Relaxed structures: CuZnO2

The crystal structure of CuZnO2 at 12 GPa was changed from Cm to P3m1 or R-3m. The composition was held, and the atoms and the lattice relaxed at 12 GPa within each structure's symmetry.

CuZnO2 (P3m1), at 12 GPa, relaxed in PBEsol:
{"group": "P3m1", "cell": {"a": 3.097, "c": 5.145}, "sites": [["Cu", "1b", "1/3", "2/3", 0.5016], ["O", "1b", "1/3", "2/3", 0.8801], ["O", "1c", "2/3", "1/3", 0.3833], ["Zn", "1c", "2/3", "1/3", 0.007]]}

CuZnO2 (R-3m), at 12 GPa, spin-polarized, relaxed in PBEsol:
{"group": "R-3m", "cell": {"a": 2.941, "c": 14.365}, "sites": [["Cu", "3a", 0, 0, 0], ["O", "6c", 0, 0, 0.2499], ["Zn", "3b", 0, 0, 0.5]]}
